BaY2N2 (I4/mmm)

BaY2N2 was modelled from BaY2O2 (I4/mmm) by replacing O by N.

We optimised the atoms and lattice with plane-wave r2SCAN in VASP, keeping the symmetry. We then ran the hybrid HSE06 (VASP) on the result. For comparison we relaxed it with PBEsol (Quantum ESPRESSO) and the machine-learned potential SevenNet-l3i5.

Computing times, on virtual CPUs of a shared Intel Xeon server
Method | k-points | One run
r2SCAN (VASP) | 10×10×10 | not given
PBEsol (Quantum ESPRESSO) | 10×10×10 | 3.1 min on 2 CPUs
v2-sregTM (VASP) | 10×10×10 | not given
SCAN (VASP) | 10×10×10 | not given
HSE06 (VASP) | 6×6×6 | not given
SevenNet-l3i5 | n/a | under 1 s on 1 CPU
One run is the wall time to compute the 5-atom cell from scratch, at fixed geometry with those k-points, plus any analysis of its bands, orbitals and charges, which differs between methods.

The cell's proportions changed by 76% as it relaxed. A machine-learned potential finds that this structure, once disturbed, distorts and gains at least 94 meV per atom.

Property | Method and value
Band gap (eV) | r2SCAN gives 0.00, HSE06 gives 0.18, PBEsol gives 0.00
Formation energy (eV/atom) | r2SCAN gives −1.269, PBEsol gives −1.159, SevenNet-l3i5 gives −0.965
Volume per atom (Å³) | r2SCAN gives 22.64, PBEsol gives 21.76, SevenNet-l3i5 gives 22.29

It has no band gap in r2SCAN.

At 0 K, SevenNet-l3i5 finds it unstable against strain.

data_BaY2N2
_symmetry_space_group_name_H-M 'I4/mmm'
_symmetry_Int_Tables_number 139
_cell_length_a 4.438
_cell_length_b 4.438
_cell_length_c 11.494
_cell_angle_alpha 90
_cell_angle_beta 90
_cell_angle_gamma 90
loop_
_atom_site_label
_atom_site_fract_x
_atom_site_fract_y
_atom_site_fract_z
N1 0 0.5 0.25
Y1 0 0 0.3097
Ba1 0 0 0